Relaxed structures: Cu7Si2

Hydrostatic pressure was applied to Cu7Si2. The atoms and the lattice relaxed at each pressure.

Cu7Si2 (P-3m1), unstable to distortion according to a learned potential, relaxed in r2SCAN (VASP):
{"group": "P-3m1", "cell": {"a": 4.037, "c": 7.444}, "sites": [["Cu", "1a", 0, 0, 0], ["Cu", "2c", 0, 0, 0.3295], ["Cu", "2d", "1/3", "2/3", 0.1154], ["Cu", "2d", "1/3", "2/3", 0.454], ["Si", "2d", "1/3", "2/3", 0.7766]]}

Cu7Si2 (P-3m1), unstable to distortion according to a learned potential, relaxed in PBEsol (GPAW):
{"group": "P-3m1", "cell": {"a": 4.039, "c": 7.454}, "sites": [["Cu", "1a", 0, 0, 0], ["Cu", "2c", 0, 0, 0.3302], ["Cu", "2d", "1/3", "2/3", 0.1171], ["Cu", "2d", "1/3", "2/3", 0.456], ["Si", "2d", "1/3", "2/3", 0.7784]]}

Cu7Si2 (P-3m1), unstable to distortion according to a learned potential, relaxed in MS2 (GPAW):
{"group": "P-3m1", "cell": {"a": 4.027, "c": 7.434}, "sites": [["Cu", "1a", 0, 0, 0], ["Cu", "2c", 0, 0, 0.3304], ["Cu", "2d", "1/3", "2/3", 0.1165], ["Cu", "2d", "1/3", "2/3", 0.455], ["Si", "2d", "1/3", "2/3", 0.7781]]}

Cu7Si2 (P-3m1), at 3 GPa, relaxed in r2SCAN (VASP):
{"group": "P-3m1", "cell": {"a": 4.014, "c": 7.397}, "sites": [["Cu", "1a", 0, 0, 0], ["Cu", "2c", 0, 0, 0.3296], ["Cu", "2d", "1/3", "2/3", 0.1147], ["Cu", "2d", "1/3", "2/3", 0.4528], ["Si", "2d", "1/3", "2/3", 0.7761]]}

Cu7Si2 (P-3m1), at 3 GPa, relaxed in PBEsol (GPAW):
{"group": "P-3m1", "cell": {"a": 4.015, "c": 7.408}, "sites": [["Cu", "1a", 0, 0, 0], ["Cu", "2c", 0, 0, 0.3302], ["Cu", "2d", "1/3", "2/3", 0.1164], ["Cu", "2d", "1/3", "2/3", 0.4549], ["Si", "2d", "1/3", "2/3", 0.778]]}

Cu7Si2 (P-3m1), at 6 GPa, relaxed in r2SCAN (VASP):
{"group": "P-3m1", "cell": {"a": 3.992, "c": 7.354}, "sites": [["Cu", "1a", 0, 0, 0], ["Cu", "2c", 0, 0, 0.3297], ["Cu", "2d", "1/3", "2/3", 0.1142], ["Cu", "2d", "1/3", "2/3", 0.452], ["Si", "2d", "1/3", "2/3", 0.7759]]}

Cu7Si2 (P-3m1), at 6 GPa, relaxed in PBEsol (GPAW):
{"group": "P-3m1", "cell": {"a": 3.994, "c": 7.367}, "sites": [["Cu", "1a", 0, 0, 0], ["Cu", "2c", 0, 0, 0.3303], ["Cu", "2d", "1/3", "2/3", 0.1158], ["Cu", "2d", "1/3", "2/3", 0.4541], ["Si", "2d", "1/3", "2/3", 0.7776]]}

Cu7Si2 (P-3m1), at 12 GPa, relaxed in r2SCAN (VASP):
{"group": "P-3m1", "cell": {"a": 3.954, "c": 7.282}, "sites": [["Cu", "1a", 0, 0, 0], ["Cu", "2c", 0, 0, 0.3299], ["Cu", "2d", "1/3", "2/3", 0.1135], ["Cu", "2d", "1/3", "2/3", 0.4511], ["Si", "2d", "1/3", "2/3", 0.7757]]}

Cu7Si2 (P-3m1), at 12 GPa, relaxed in PBEsol (GPAW):
{"group": "P-3m1", "cell": {"a": 3.955, "c": 7.293}, "sites": [["Cu", "1a", 0, 0, 0], ["Cu", "2c", 0, 0, 0.3304], ["Cu", "2d", "1/3", "2/3", 0.115], ["Cu", "2d", "1/3", "2/3", 0.4529], ["Si", "2d", "1/3", "2/3", 0.7772]]}

Cu7Si2 (P-3m1), at 12 GPa, relaxed in MS2 (GPAW):
{"group": "P-3m1", "cell": {"a": 3.946, "c": 7.278}, "sites": [["Cu", "1a", 0, 0, 0], ["Cu", "2c", 0, 0, 0.3306], ["Cu", "2d", "1/3", "2/3", 0.1147], ["Cu", "2d", "1/3", "2/3", 0.4523], ["Si", "2d", "1/3", "2/3", 0.7772]]}
